Relaxed structures: SrHfBi2Sb2

Biaxial strain was applied to SrHfBi2Sb2 in the (100) plane. Positive strain is tensile. Indices refer to the conventional cell of the ordered crystal (Aem2). The atoms and the rest of the lattice relaxed, so that the only stress is the imposed one.

SrHfBi2Sb2 (Aem2), -1.5% biaxial strain in the (100) plane, relaxed in PBEsol (VASP):
{"group": "Aem2", "cell": {"a": 18.922, "b": 6.104, "c": 5.982}, "sites": [["Bi", "4a", 0, 0, 0.3247], ["Bi", "4c", 0.1661, 0.25, 0.0624], ["Hf", "4c", 0.126, 0.25, 0.5521], ["Sb", "4b", 0.5, 0, 0.1858], ["Sb", "4c", 0.2755, 0.25, 0.4365], ["Sr", "4c", 0.3556, 0.25, 0.9386]]}

SrHfBi2Sb2 (Aem2), +1.5% biaxial strain in the (100) plane, relaxed in PBEsol (VASP):
{"group": "Aem2", "cell": {"a": 18.372, "b": 6.29, "c": 6.164}, "sites": [["Bi", "4a", 0, 0, 0.1576], ["Bi", "4c", 0.1653, 0.25, 0.4215], ["Hf", "4c", 0.1291, 0.25, 0.9372], ["Sb", "4b", 0.5, 0, 0.3308], ["Sb", "4c", 0.2803, 0.25, 0.0754], ["Sr", "4c", 0.3528, 0.25, 0.5774]]}

SrHfBi2Sb2 (Aem2), +3% biaxial strain in the (100) plane, relaxed in PBEsol (VASP):
{"group": "Aem2", "cell": {"a": 18.101, "b": 6.383, "c": 6.255}, "sites": [["Bi", "4a", 0, 0, 0.1519], ["Bi", "4c", 0.1649, 0.25, 0.416], ["Hf", "4c", 0.1302, 0.25, 0.9349], ["Sb", "4b", 0.5, 0, 0.3363], ["Sb", "4c", 0.2826, 0.25, 0.0788], ["Sr", "4c", 0.3518, 0.25, 0.582]]}

SrHfBi2Sb2 (Aem2), +3% biaxial strain in the (100) plane, other dimensions held, relaxed in PBEsol (VASP):
{"group": "Aem2", "cell": {"a": 18.633, "b": 6.383, "c": 6.255}, "sites": [["Bi", "4a", 0, 0, 0.1571], ["Bi", "4c", 0.1633, 0.25, 0.4212], ["Hf", "4c", 0.1282, 0.25, 0.9411], ["Sb", "4b", 0.5, 0, 0.3293], ["Sb", "4c", 0.2773, 0.25, 0.0757], ["Sr", "4c", 0.352, 0.25, 0.5757]]}
